Computed properties of K3Rb3H4Cl2 (C2)

K3Rb3H4Cl2 was derived from K3H2F (Immm) by replacing 50% of the K by Cs in an ordered pattern, then replacing Cs by Rb, then replacing F by Cl.

How was it computed?
The DFT code relaxed the cell in HSE06, with the DFT code's soft PAW datasets, plane waves to 420 eV, Gaussian smearing of 0.02 eV. A copy was also relaxed with r2SCAN and r2SCAN+D4+SOC.

Computing times, on virtual CPUs of a shared AMD EPYC server
Method | k-points | One run
HSE06 | 4×4×4 | 1.8 min on 2 CPUs
r2SCAN | 4×4×4 | 69 s on 1 CPU
r2SCAN+D4+SOC | 4×4×4 | 89 s on 2 CPUs
HISS | 3×3×3 | 92 s on 1 CPU
One run is the wall time to compute the 12-atom cell from scratch, at fixed geometry with those k-points, plus any analysis of its bands, orbitals and charges, which differs between methods. Semilocal runs correct the energies, forces and stresses of HISS for a coarse k-mesh, and a single run's time leaves them out.

Where are the atoms?
The crystal is monoclinic, C2 (No. 5), with a = 7.518 Å, b = 13.016 Å, c = 7.515 Å, β = 109.9°. Its sites are H 4c (0.244, 0.1604, 0.252), 4c (0.241, 0.3348, 0.743); Cl 4c (0.245, 0.0037, 0.746); K 2a (0, 0.0050, 0), 2b (0, 0.4975, 1/2), 2b (0, 0.1802, 1/2); Rb 2b (0, 0.8163, 1/2), 2a (0, 0.3195, 0), 2a (0, 0.6837, 0).

What does the calculation predict?
Property | Method and value
Band gap (eV) | HSE06 gives 4.59, r2SCAN gives 4.03, r2SCAN+D4+SOC gives 4.05
Formation energy (eV/atom) | HSE06 gives −0.807, r2SCAN gives −0.906, r2SCAN+D4+SOC gives −0.933
Volume per atom (Å³) | HSE06 gives 28.81, r2SCAN gives 28.40, r2SCAN+D4+SOC gives 27.99
Harmonic-mean electron mass (m_e) | HSE06 gives 0.617, r2SCAN gives 0.637, r2SCAN+D4+SOC gives 0.638

In HSE06 the gap is indirect.

What is known of its stability?
At 0 K, PBEsol in a DFT program finds no imaginary vibration at the zone centre.